Crystal record: Au6Ag2In (C2/m)

The starting structure is a calculated one from the Alexandria database (agm003484498).

How was it computed?
We optimised the atoms and lattice with plane-wave r2SCAN in our DFT code, keeping the symmetry. For comparison we relaxed it with PBEsol (our DFT code) and the machine-learned potential PET-OMAD-S.

Computing times, on virtual CPUs of a shared AMD EPYC server
Method | k-points | One run
r2SCAN (our DFT code) | 9×9×4 | 2 min on 1 CPU
r2SCAN (VASP) | 9×9×4 | not given
PBEsol (our DFT code) | 9×9×4 | 73 s on 1 CPU
r2SCAN+SOC (our DFT code) | 9×9×4 | 87 s on 4 CPUs
HSE06 (our DFT code) | 9×9×4 | 54 s on 12 CPUs
HSE12s (our DFT code) | 9×9×4 | 66 s on 12 CPUs
PET-OMAD-S | n/a | under 1 s on 1 CPU
One run is the wall time to compute the 9-atom cell from scratch, at fixed geometry with those k-points, plus any analysis of its bands, orbitals and charges, which differs between methods.

The density of states is a broadened average over interpolated bands, and can be 20% or more from the value at the Fermi level itself.

Where are the atoms?
data_Au6Ag2In
_symmetry_space_group_name_H-M 'C2/m'
_symmetry_Int_Tables_number 12
_cell_length_a 9.169
_cell_length_b 4.228
_cell_length_c 8.699
_cell_angle_alpha 90
_cell_angle_beta 107.64
_cell_angle_gamma 90
loop_
_atom_site_label
_atom_site_fract_x
_atom_site_fract_y
_atom_site_fract_z
Ag1 0.6749 0 0.2299
In1 0 0 0
Au1 0.0051 0 0.3327
Au2 0.3372 0 0.1101
Au3 0.3367 0 0.4454

What does the calculation predict?
Formation energy (eV/atom): r2SCAN gives −0.095, PBEsol gives −0.086, PET-OMAD-S gives −0.074
Volume per atom (Å³): r2SCAN gives 17.85, PBEsol gives 17.31, PET-OMAD-S gives 17.25
Bulk modulus (GPa): PBEsol gives 146, PET-OMAD-S gives 137
Density of states at E_F (states/eV per atom): r2SCAN gives 0.24, PBEsol gives 0.25
Highest phonon at Γ (cm⁻¹): PBEsol gives 148, PET-OMAD-S gives 147

It has no band gap in r2SCAN. It has none in HSE06 or HSE12s either. With 12×12×6 k-points in place of 9×9×4, r2SCAN gives a density of states at E_F of 0.27 states/eV per atom.

What is known of its stability?
At 0 K, PBEsol finds no imaginary vibration at the zone centre.